Relaxed structures: SrTa2O6

In SrTa2O6, one O atom in 24 (site 2 of 4) was replaced by As or Br. All runs used one cell of 36 atoms, in which the atoms and the lattice relaxed.

As substituting for O (site 2 of 4) in SrTa2O6 (Pnma), 1 in 24, spin-polarized, relaxed in r2SCAN:
36
Lattice="-0.0311 0 -5.6331 0 -7.7722 0 -11.275 0 -0.0609" pbc="T T T"
Ta -4.101 -7.687 -5.528
O -7.242 -5.829 -5.548
Sr -0.465 -5.829 -5.503
Ta -4.101 -3.971 -5.528
O -4.305 -5.829 -4.889
O -8.813 -3.614 -4.821
O -8.813 -0.272 -4.821
O -5.929 -3.639 -4.44
O -5.929 -0.247 -4.44
O -0.252 -3.616 -4.063
O -0.252 -0.27 -4.063
O -3.196 -3.537 -3.757
O -3.196 -0.349 -3.757
O -9.835 -5.829 -3.608
Sr -6.171 -5.829 -3.069
Ta -9.685 -7.709 -3.008
O -1.597 -5.829 -3.017
Ta -9.685 -3.949 -3.008
Ta -1.631 -7.737 -2.78
Ta -1.631 -3.921 -2.78
O -9.678 -1.943 -2.759
Sr -5.157 -1.943 -2.68
O -8.096 -7.419 -2.016
O -8.096 -4.239 -2.016
O -11.008 -7.466 -1.659
O -11.008 -4.192 -1.659
O -5.42 -7.545 -1.305
O -5.42 -4.113 -1.305
As -1.641 -1.943 -1.241
O -2.599 -7.217 -0.938
O -2.599 -4.441 -0.938
O -7.168 -1.943 -0.749
Ta -7.206 -3.862 -0.223
O -4.037 -1.943 -0.238
Ta -7.206 -0.024 -0.223
Sr -10.34 -1.943 -0.112

As substituting for O (site 2 of 4) in SrTa2O6 (Pnma), 1 in 24, spin-polarized, relaxed in PBEsol:
36
Lattice="-0.0268 0 -5.5983 0 -7.7447 0 -11.2337 0 -0.0522" pbc="T T T"
Ta -4.082 -7.653 -5.475
O -7.207 -5.809 -5.492
Sr -0.479 -5.809 -5.458
Ta -4.082 -3.964 -5.475
O -4.288 -5.809 -4.831
O -8.781 -3.582 -4.796
O -8.781 -0.29 -4.796
O -5.895 -3.609 -4.404
O -5.895 -0.264 -4.404
O -0.242 -3.593 -4.051
O -0.242 -0.279 -4.051
O -3.185 -3.509 -3.723
O -3.185 -0.364 -3.723
O -9.814 -5.809 -3.596
Sr -6.155 -5.809 -3.056
Ta -9.658 -7.686 -2.999
O -1.605 -5.809 -2.995
Ta -9.658 -3.931 -2.999
Ta -1.611 -7.719 -2.744
Ta -1.611 -3.898 -2.744
O -9.641 -1.936 -2.719
Sr -5.111 -1.936 -2.648
O -8.064 -7.377 -2.008
O -8.064 -4.24 -2.008
O -10.984 -7.443 -1.637
O -10.984 -4.174 -1.637
O -5.395 -7.51 -1.302
O -5.395 -4.108 -1.302
As -1.688 -1.936 -1.185
O -2.573 -7.185 -0.911
O -2.573 -4.432 -0.911
O -7.121 -1.936 -0.767
O -3.971 -1.936 -0.276
Ta -7.174 -3.847 -0.23
Ta -7.174 -0.026 -0.23
Sr -10.322 -1.936 -0.129

Br substituting for O (site 2 of 4) in SrTa2O6 (Pnma), 1 in 24, spin-polarized, relaxed in r2SCAN:
36
Lattice="-0.0265 0 -5.601 0 -7.8373 0 -11.2389 0 -0.0518" pbc="T T T"
Ta -4.072 -7.775 -5.454
O -7.231 -5.878 -5.518
Ta -4.072 -3.981 -5.454
Sr -0.353 -5.878 -5.445
O -4.263 -5.878 -4.883
O -8.805 -3.664 -4.795
O -8.805 -0.255 -4.795
O -5.905 -3.706 -4.385
O -5.905 -0.213 -4.385
O -0.237 -3.646 -4.056
O -0.237 -0.272 -4.056
O -3.197 -3.554 -3.673
O -3.197 -0.364 -3.673
O -9.78 -5.878 -3.521
O -1.654 -5.878 -3.233
Ta -9.657 -7.787 -3.013
Sr -6.139 -5.878 -3.041
Ta -9.657 -3.969 -3.013
Ta -1.607 -7.707 -2.746
Ta -1.607 -4.049 -2.746
O -9.657 -1.959 -2.695
Sr -5.185 -1.959 -2.653
O -8.064 -7.512 -2.005
O -8.064 -4.244 -2.005
O -11.03 -7.499 -1.669
O -11.03 -4.257 -1.669
O -5.396 -7.619 -1.279
O -5.396 -4.137 -1.279
Br -1.584 -1.959 -1.348
O -2.561 -7.3 -0.937
O -2.561 -4.456 -0.937
O -7.164 -1.959 -0.677
Ta -7.169 -3.906 -0.225
Ta -7.169 -0.013 -0.225
Sr -10.268 -1.959 -0.123
O -4.103 -1.959 -0.14

Br substituting for O (site 2 of 4) in SrTa2O6 (Pnma), 1 in 24, spin-polarized, relaxed in PBEsol:
36
Lattice="-0.0256 0 -5.5654 0 -7.822 0 -11.2102 0 -0.0498" pbc="T T T"
O -7.208 -5.866 -5.47
Ta -4.067 -7.764 -5.41
Sr -0.356 -5.866 -5.401
Ta -4.067 -3.969 -5.41
O -4.252 -5.866 -4.851
O -8.792 -3.659 -4.774
O -8.792 -0.252 -4.774
O -5.877 -3.69 -4.349
O -5.877 -0.221 -4.349
O -0.245 -3.628 -4.037
O -0.245 -0.283 -4.037
O -3.181 -3.534 -3.639
O -3.181 -0.377 -3.639
O -9.775 -5.866 -3.497
O -1.657 -5.866 -3.218
Ta -9.638 -7.775 -3.003
Sr -6.127 -5.866 -3.039
Ta -9.638 -3.958 -3.003
Ta -1.596 -7.693 -2.712
Ta -1.596 -4.04 -2.712
O -9.64 -1.955 -2.667
Sr -5.168 -1.955 -2.618
O -8.037 -7.492 -2.005
O -8.037 -4.241 -2.005
O -11.016 -7.48 -1.648
O -11.016 -4.253 -1.648
O -5.378 -7.594 -1.283
O -5.378 -4.139 -1.283
Br -1.58 -1.955 -1.315
O -2.54 -7.284 -0.923
O -2.54 -4.449 -0.923
O -7.141 -1.955 -0.675
Ta -7.144 -3.901 -0.236
O -4.086 -1.955 -0.157
Ta -7.144 -0.01 -0.236
Sr -10.234 -1.955 -0.129
